Computed properties of Cr3WB4 (Pc)

This crystal was built from CrB (I41/amd) by replacing 25% of the Cr by W in an ordered pattern.

How was it computed?
The geometry is from r2SCAN (VASP, 520 eV cutoff) under symmetry constraints. Values from PBEsol (VASP) and the machine-learned potential SevenNet-0 follow a separate relaxation.

Computing times, on virtual CPUs of a shared AMD EPYC server
Method | k-points | One run
r2SCAN (VASP) | 7×7×7 | 4.3 min on 8 CPUs
PBEsol (VASP) | 7×7×7 | 2.2 min on 12 CPUs
SevenNet-0 | n/a | under 1 s on 1 CPU
One run is the wall time to compute the 16-atom cell from scratch, at fixed geometry with those k-points, plus any analysis of its bands, orbitals and charges, which differs between methods.

The properties listed below are for a state with no moment on Cr. The density of states is a broadened average over interpolated bands, and can be 20% or more from the value at the Fermi level itself.

What does the calculation predict?
Property | r2SCAN | PBEsol | SevenNet-0
Formation energy (eV/atom) | −0.373 | −0.526 | −0.568
Volume per atom (Å³) | 8.83 | 8.74 | 9.01
Bulk modulus (GPa) | n/a | n/a | 302
Density of states within 0.4 eV of E_F (states/eV per atom) | 0.53 | 0.58 | n/a

It has no band gap in r2SCAN, and the states at the Fermi level are mainly Cr d.

What is known of its stability?
At 0 K, SevenNet-0 finds no imaginary vibration in a supercell of 64 atoms. Its r2SCAN energy of mixing from CrB and WB in the I41/amd structure is +16 meV/atom.

Where are the atoms?
The crystal is monoclinic (Pc). Its primitive cell in fractional coordinates:
a, b, c = 4.2, 4.2, 8.278 Å; α, β, γ = 104.73°, 90°, 90°
B 0.501 0.3466 0.6886
B 0.9979 0.8425 0.6887
B 0.744 0.6655 0.819
B 0.2566 0.1491 0.8114
B 0.749 0.3466 0.1886
B 0.2521 0.8425 0.1887
B 0.9934 0.1491 0.3114
B 0.506 0.6655 0.319
Cr 0.4967 0.2004 0.3929
Cr 0.0038 0.6932 0.393
Cr 0.7494 0.8033 0.1078
Cr 0.7533 0.2004 0.8929
Cr 0.2462 0.6932 0.893
Cr 0.5006 0.8033 0.6078
W 0.2507 0.2993 0.0986
W 0.9993 0.2993 0.5986